Relaxed structures: Ta3W3Mo

In Ta3W3Mo, one Mo atom in 4 was replaced by V, Cr or Re. All runs used one cell of 28 atoms, in which the atoms and the lattice relaxed.

Ta3W3Mo (R3m), relaxed in r2SCAN+rVV10:
{"group": "R3m", "cell": {"a": 4.525, "c": 19.477}, "sites": [["Mo", "3a", 0, 0, 0.287], ["Ta", "3a", 0, 0, 0.5713], ["Ta", "3a", 0, 0, 0.7146], ["Ta", "3a", 0, 0, 0.8573], ["W", "3a", 0, 0, 0.1415], ["W", "3a", 0, 0, 0.4286], ["W", "3a", 0, 0, 0.9997]]}

Ta3W3Mo (R3m), relaxed in HSEsol:
{"group": "R3m", "cell": {"a": 4.495, "c": 19.434}, "sites": [["Mo", "3a", 0, 0, 0.2872], ["Ta", "3a", 0, 0, 0.5713], ["Ta", "3a", 0, 0, 0.7147], ["Ta", "3a", 0, 0, 0.8574], ["W", "3a", 0, 0, 0.1414], ["W", "3a", 0, 0, 0.4285], ["W", "3a", 0, 0, 0.9994]]}

Ta3W3Mo (R3m), relaxed in HSE06:
{"group": "R3m", "cell": {"a": 4.518, "c": 19.606}, "sites": [["Mo", "3a", 0, 0, 0.2873], ["Ta", "3a", 0, 0, 0.5714], ["Ta", "3a", 0, 0, 0.7147], ["Ta", "3a", 0, 0, 0.8573], ["W", "3a", 0, 0, 0.1413], ["W", "3a", 0, 0, 0.4287], ["W", "3a", 0, 0, 0.9993]]}

V substituting for Mo in Ta3W3Mo (R3m), 1 in 4, relaxed in r2SCAN:
{"group": "R3m", "cell": {"a": 9.054, "c": 19.534}, "sites": [["Mo", "9b", 0.1668, 0.3336, 0.6203], ["Ta", "3a", 0, 0, 0.5711], ["Ta", "3a", 0, 0, 0.7145], ["Ta", "3a", 0, 0, 0.8571], ["Ta", "9b", 0.0015, 0.5007, 0.8577], ["Ta", "9b", 0.1671, 0.3342, 0.9047], ["Ta", "9b", 0.1675, 0.335, 0.0476], ["V", "3a", 0, 0, 0.2878], ["W", "3a", 0, 0, 0.1415], ["W", "3a", 0, 0, 0.4285], ["W", "3a", 0, 0, 0.9995], ["W", "9b", 0.0001, 0.5001, 0.1414], ["W", "9b", 0.0009, 0.5004, 0.9997], ["W", "9b", 0.1669, 0.3339, 0.762]]}

V substituting for Mo in Ta3W3Mo (R3m), 1 in 4, relaxed in PBEsol:
{"group": "R3m", "cell": {"a": 9.016, "c": 19.367}, "sites": [["Mo", "9b", 0.1668, 0.3336, 0.6201], ["Ta", "3a", 0, 0, 0.5711], ["Ta", "3a", 0, 0, 0.7144], ["Ta", "3a", 0, 0, 0.8572], ["Ta", "9b", 0.0014, 0.5007, 0.8577], ["Ta", "9b", 0.1671, 0.3343, 0.9047], ["Ta", "9b", 0.1674, 0.3348, 0.0475], ["V", "3a", 0, 0, 0.2876], ["W", "3a", 0, 0, 0.1417], ["W", "3a", 0, 0, 0.4283], ["W", "3a", 0, 0, 0.9997], ["W", "9b", 0.0002, 0.5001, 0.1416], ["W", "9b", 0.0009, 0.5005, 0.9998], ["W", "9b", 0.1669, 0.3339, 0.7618]]}

V substituting for Mo in Ta3W3Mo (R3m), 1 in 4, relaxed in r2SCAN+rVV10:
{"group": "R3m", "cell": {"a": 9.031, "c": 19.474}, "sites": [["Mo", "9b", 0.1668, 0.3336, 0.6202], ["Ta", "3a", 0, 0, 0.5711], ["Ta", "3a", 0, 0, 0.7145], ["Ta", "3a", 0, 0, 0.8571], ["Ta", "9b", 0.0014, 0.5007, 0.8577], ["Ta", "9b", 0.1671, 0.3342, 0.9047], ["Ta", "9b", 0.1675, 0.335, 0.0476], ["V", "3a", 0, 0, 0.2877], ["W", "3a", 0, 0, 0.1416], ["W", "3a", 0, 0, 0.4285], ["W", "3a", 0, 0, 0.9996], ["W", "9b", 0.0001, 0.5001, 0.1414], ["W", "9b", 0.0009, 0.5005, 0.9997], ["W", "9b", 0.1669, 0.3339, 0.7619]]}

V substituting for Mo in Ta3W3Mo (R3m), 1 in 4, relaxed in HSEsol:
{"group": "R3m", "cell": {"a": 8.96, "c": 19.48}, "sites": [["Mo", "9b", 0.1668, 0.3335, 0.6205], ["Ta", "3a", 0, 0, 0.5713], ["Ta", "3a", 0, 0, 0.7146], ["Ta", "3a", 0, 0, 0.8572], ["Ta", "9b", 0.0013, 0.5007, 0.8577], ["Ta", "9b", 0.1672, 0.3344, 0.9048], ["Ta", "9b", 0.1675, 0.335, 0.0477], ["V", "3a", 0, 0, 0.2879], ["W", "3a", 0, 0, 0.1415], ["W", "3a", 0, 0, 0.4284], ["W", "3a", 0, 0, 0.9993], ["W", "9b", 0.0001, 0.5, 0.1414], ["W", "9b", 0.0012, 0.5006, 0.9994], ["W", "9b", 0.1669, 0.3338, 0.7619]]}

V substituting for Mo in Ta3W3Mo (R3m), 1 in 4, relaxed in HSE06:
{"group": "R3m", "cell": {"a": 9.011, "c": 19.647}, "sites": [["Mo", "9b", 0.1668, 0.3335, 0.6206], ["Ta", "3a", 0, 0, 0.5713], ["Ta", "3a", 0, 0, 0.7146], ["Ta", "3a", 0, 0, 0.8572], ["Ta", "9b", 0.0013, 0.5007, 0.8576], ["Ta", "9b", 0.1672, 0.3344, 0.9049], ["Ta", "9b", 0.1675, 0.335, 0.0477], ["V", "3a", 0, 0, 0.2879], ["W", "3a", 0, 0, 0.1414], ["W", "3a", 0, 0, 0.4286], ["W", "3a", 0, 0, 0.9992], ["W", "9b", 0, 0.5, 0.1413], ["W", "9b", 0.0012, 0.5006, 0.9993], ["W", "9b", 0.1669, 0.3337, 0.762]]}

Cr substituting for Mo in Ta3W3Mo (R3m), 1 in 4, relaxed in r2SCAN:
{"group": "R3m", "cell": {"a": 9.047, "c": 19.494}, "sites": [["Cr", "3a", 0, 0, 0.2876], ["Mo", "9b", 0.1667, 0.3335, 0.6203], ["Ta", "3a", 0, 0, 0.5713], ["Ta", "3a", 0, 0, 0.7147], ["Ta", "3a", 0, 0, 0.8574], ["Ta", "9b", 0.0005, 0.5003, 0.8574], ["Ta", "9b", 0.1671, 0.3341, 0.0477], ["Ta", "9b", 0.1686, 0.3372, 0.9051], ["W", "3a", 0, 0, 0.1423], ["W", "3a", 0, 0, 0.4271], ["W", "3a", 0, 0, 0.9995], ["W", "9b", 0.0001, 0.5001, 0.1416], ["W", "9b", 0.0028, 0.5014, 0.9993], ["W", "9b", 0.1667, 0.3334, 0.7619]]}

Cr substituting for Mo in Ta3W3Mo (R3m), 1 in 4, relaxed in PBEsol:
{"group": "R3m", "cell": {"a": 9.006, "c": 19.336}, "sites": [["Cr", "3a", 0, 0, 0.2873], ["Mo", "9b", 0.1667, 0.3335, 0.6201], ["Ta", "3a", 0, 0, 0.5713], ["Ta", "3a", 0, 0, 0.7145], ["Ta", "3a", 0, 0, 0.8574], ["Ta", "9b", 0.0007, 0.5003, 0.8575], ["Ta", "9b", 0.1671, 0.3342, 0.0476], ["Ta", "9b", 0.1684, 0.3368, 0.9051], ["W", "3a", 0, 0, 0.1426], ["W", "3a", 0, 0, 0.427], ["W", "3a", 0, 0, 0.9997], ["W", "9b", 0.0001, 0.5001, 0.1418], ["W", "9b", 0.0026, 0.5013, 0.9996], ["W", "9b", 0.1668, 0.3335, 0.7617]]}

Cr substituting for Mo in Ta3W3Mo (R3m), 1 in 4, relaxed in r2SCAN+rVV10:
{"group": "R3m", "cell": {"a": 9.024, "c": 19.434}, "sites": [["Cr", "3a", 0, 0, 0.2875], ["Mo", "9b", 0.1667, 0.3335, 0.6203], ["Ta", "3a", 0, 0, 0.5713], ["Ta", "3a", 0, 0, 0.7147], ["Ta", "3a", 0, 0, 0.8575], ["Ta", "9b", 0.0005, 0.5003, 0.8574], ["Ta", "9b", 0.1671, 0.3341, 0.0477], ["Ta", "9b", 0.1686, 0.3372, 0.9051], ["W", "3a", 0, 0, 0.1424], ["W", "3a", 0, 0, 0.4271], ["W", "3a", 0, 0, 0.9995], ["W", "9b", 0.0001, 0.5001, 0.1416], ["W", "9b", 0.0028, 0.5014, 0.9994], ["W", "9b", 0.1667, 0.3334, 0.7619]]}

Cr substituting for Mo in Ta3W3Mo (R3m), 1 in 4, relaxed in HSEsol:
{"group": "R3m", "cell": {"a": 8.961, "c": 19.406}, "sites": [["Cr", "3a", 0, 0, 0.2877], ["Mo", "9b", 0.1667, 0.3334, 0.6205], ["Ta", "3a", 0, 0, 0.5715], ["Ta", "3a", 0, 0, 0.7149], ["Ta", "3a", 0, 0, 0.8576], ["Ta", "9b", 0.1667, 0.3334, 0.1906], ["Ta", "9b", 0.1668, 0.3336, 0.0479], ["Ta", "9b", 0.1691, 0.3381, 0.9053], ["W", "3a", 0, 0, 0.1425], ["W", "3a", 0, 0, 0.4267], ["W", "3a", 0, 0, 0.9991], ["W", "9b", 0, 0.5, 0.1416], ["W", "9b", 0.0001, 0.5001, 0.4285], ["W", "9b", 0.0034, 0.5017, 0.9989]]}

Cr substituting for Mo in Ta3W3Mo (R3m), 1 in 4, relaxed in HSE06:
{"group": "R3m", "cell": {"a": 9.008, "c": 19.582}, "sites": [["Cr", "3a", 0, 0, 0.2878], ["Mo", "9b", 0.1667, 0.3334, 0.6206], ["Ta", "3a", 0, 0, 0.5716], ["Ta", "3a", 0, 0, 0.7149], ["Ta", "3a", 0, 0, 0.8575], ["Ta", "9b", 0.1668, 0.3335, 0.0479], ["Ta", "9b", 0.1668, 0.3336, 0.1905], ["Ta", "9b", 0.1691, 0.3383, 0.9054], ["W", "3a", 0, 0, 0.1423], ["W", "3a", 0, 0, 0.4269], ["W", "3a", 0, 0, 0.999], ["W", "9b", 0, 0.5, 0.1415], ["W", "9b", 0.0002, 0.5001, 0.4286], ["W", "9b", 0.0035, 0.5017, 0.9988]]}

Re substituting for Mo in Ta3W3Mo (R3m), 1 in 4, relaxed in r2SCAN:
{"group": "R3m", "cell": {"a": 9.069, "c": 19.504}, "sites": [["Mo", "9b", 0.0001, 0.5, 0.287], ["Re", "3a", 0, 0, 0.2868], ["Ta", "3a", 0, 0, 0.5715], ["Ta", "3a", 0, 0, 0.7147], ["Ta", "3a", 0, 0, 0.8574], ["Ta", "9b", 0.0001, 0.5, 0.8573], ["Ta", "9b", 0.1668, 0.3335, 0.0478], ["Ta", "9b", 0.1674, 0.3348, 0.9048], ["W", "3a", 0, 0, 0.1418], ["W", "3a", 0, 0, 0.428], ["W", "3a", 0, 0, 0.9996], ["W", "9b", 0, 0.5, 0.4285], ["W", "9b", 0.0001, 0.5001, 0.1416], ["W", "9b", 0.001, 0.5005, 0.9996]]}

Re substituting for Mo in Ta3W3Mo (R3m), 1 in 4, relaxed in PBEsol:
{"group": "R3m", "cell": {"a": 9.025, "c": 19.368}, "sites": [["Mo", "9b", 0, 0.5, 0.2868], ["Re", "3a", 0, 0, 0.2866], ["Ta", "3a", 0, 0, 0.5716], ["Ta", "3a", 0, 0, 0.7146], ["Ta", "3a", 0, 0, 0.8573], ["Ta", "9b", 0.0001, 0.5001, 0.8573], ["Ta", "9b", 0.1668, 0.3335, 0.0478], ["Ta", "9b", 0.1673, 0.3346, 0.9048], ["W", "3a", 0, 0, 0.142], ["W", "3a", 0, 0, 0.428], ["W", "3a", 0, 0, 0.9997], ["W", "9b", 0.0001, 0.5001, 0.1419], ["W", "9b", 0.0009, 0.5004, 0.9999], ["W", "9b", 0.1667, 0.3334, 0.7616]]}

Re substituting for Mo in Ta3W3Mo (R3m), 1 in 4, relaxed in r2SCAN+rVV10:
{"group": "R3m", "cell": {"a": 9.046, "c": 19.447}, "sites": [["Mo", "9b", 0.0001, 0.5, 0.287], ["Re", "3a", 0, 0, 0.2867], ["Ta", "3a", 0, 0, 0.5715], ["Ta", "3a", 0, 0, 0.7147], ["Ta", "3a", 0, 0, 0.8574], ["Ta", "9b", 0.0001, 0.5, 0.8573], ["Ta", "9b", 0.1668, 0.3335, 0.0478], ["Ta", "9b", 0.1674, 0.3347, 0.9048], ["W", "3a", 0, 0, 0.1418], ["W", "3a", 0, 0, 0.428], ["W", "3a", 0, 0, 0.9996], ["W", "9b", 0, 0.5, 0.4285], ["W", "9b", 0.0001, 0.5001, 0.1417], ["W", "9b", 0.0009, 0.5005, 0.9997]]}

Re substituting for Mo in Ta3W3Mo (R3m), 1 in 4, relaxed in HSEsol:
{"group": "R3m", "cell": {"a": 8.993, "c": 19.372}, "sites": [["Mo", "9b", 0.0001, 0.5, 0.2872], ["Re", "3a", 0, 0, 0.2869], ["Ta", "3a", 0, 0, 0.5715], ["Ta", "3a", 0, 0, 0.7148], ["Ta", "3a", 0, 0, 0.8575], ["Ta", "9b", 0, 0.5, 0.8573], ["Ta", "9b", 0.1668, 0.3335, 0.0479], ["Ta", "9b", 0.1673, 0.3347, 0.9048], ["W", "3a", 0, 0, 0.1417], ["W", "3a", 0, 0, 0.4279], ["W", "3a", 0, 0, 0.9994], ["W", "9b", 0.0001, 0.5, 0.4284], ["W", "9b", 0.0001, 0.5001, 0.1417], ["W", "9b", 0.0008, 0.5004, 0.9994]]}

Re substituting for Mo in Ta3W3Mo (R3m), 1 in 4, relaxed in HSE06:
{"group": "R3m", "cell": {"a": 9.05, "c": 19.498}, "sites": [["Mo", "9b", 0.0001, 0.5, 0.2873], ["Re", "3a", 0, 0, 0.287], ["Ta", "3a", 0, 0, 0.5715], ["Ta", "3a", 0, 0, 0.7149], ["Ta", "3a", 0, 0, 0.8575], ["Ta", "9b", 0.1667, 0.3334, 0.1906], ["Ta", "9b", 0.1668, 0.3335, 0.0479], ["Ta", "9b", 0.1674, 0.3348, 0.9048], ["W", "3a", 0, 0, 0.1417], ["W", "3a", 0, 0, 0.4279], ["W", "3a", 0, 0, 0.9994], ["W", "9b", 0.0001, 0.5001, 0.4285], ["W", "9b", 0.0001, 0.5001, 0.1415], ["W", "9b", 0.0008, 0.5004, 0.9993]]}
